Relaxed structures: WMoN2

The amount of S in WMoN2 was varied, by putting it in place of one N atom (next to 4 Mo and 2 W) in cells of 32, 16 and 8 atoms. In each cell the atoms and the lattice relaxed.

WMoN2 (Pmm2), relaxed in PBE (VASP):
{"group": "Pmm2", "cell": {"a": 2.872, "b": 2.881, "c": 4.98}, "sites": [["Mo", "1d", 0.5, 0.5, 0.4942], ["N", "1a", 0, 0, 0.3293], ["N", "1c", 0.5, 0, 0.8377], ["W", "1b", 0, 0.5, 0.0054]]}

S substituting for N (next to 4 Mo and 2 W) in WMoN2 (Pmm2), 6.25% S, relaxed in PBE (VASP):
{"group": "Fmm2", "cell": {"a": 11.592, "b": 11.597, "c": 10.077}, "sites": [["Mo", "16e", 0.1243, 0.1252, 0.2544], ["Mo", "16e", 0.131, 0.1354, 0.7447], ["N", "4a", 0, 0, 0.336], ["N", "8b", 0.25, 0.25, 0.3404], ["N", "8c", 0, 0.1243, 0.0854], ["N", "8c", 0, 0.1271, 0.5769], ["N", "8c", 0, 0.2479, 0.3373], ["N", "8d", 0.2406, 0, 0.3363], ["N", "16e", 0.2472, 0.1259, 0.5782], ["S", "4a", 0, 0, 0.828], ["W", "8d", 0.124, 0, 0.4982], ["W", "8d", 0.1294, 0, 0.0085], ["W", "16e", 0.1247, 0.2494, 0.9986]]}

S substituting for N (next to 4 Mo and 2 W) in WMoN2 (Pmm2), 12.5% S, relaxed in PBE (VASP):
{"group": "Fmm2", "cell": {"a": 5.848, "b": 11.716, "c": 10.11}, "sites": [["Mo", "16e", 0.2378, 0.1341, 0.2455], ["N", "4a", 0, 0, 0.3396], ["N", "8c", 0, 0.1222, 0.0776], ["N", "8c", 0, 0.1319, 0.5808], ["N", "8c", 0, 0.2486, 0.8411], ["S", "4a", 0, 0, 0.8283], ["W", "8b", 0.25, 0.25, 0.0003], ["W", "8d", 0.237, 0, 0.5085]]}

S substituting for N (next to 4 Mo and 2 W) in WMoN2 (Pmm2), 25% S, relaxed in PBE (VASP):
8
Lattice="-2.9569 2.9707 0 -2.9569 -2.9707 0 2.9569 0 5.1869" pbc="T T T"
S 0 0 1.642
N -2.957 0 1.706
Mo -1.478 -1.485 2.713
Mo -1.478 1.485 2.713
N -1.564 0 4.381
N 1.564 0 4.381
W 0 -1.385 5.063
W 0 1.385 5.063
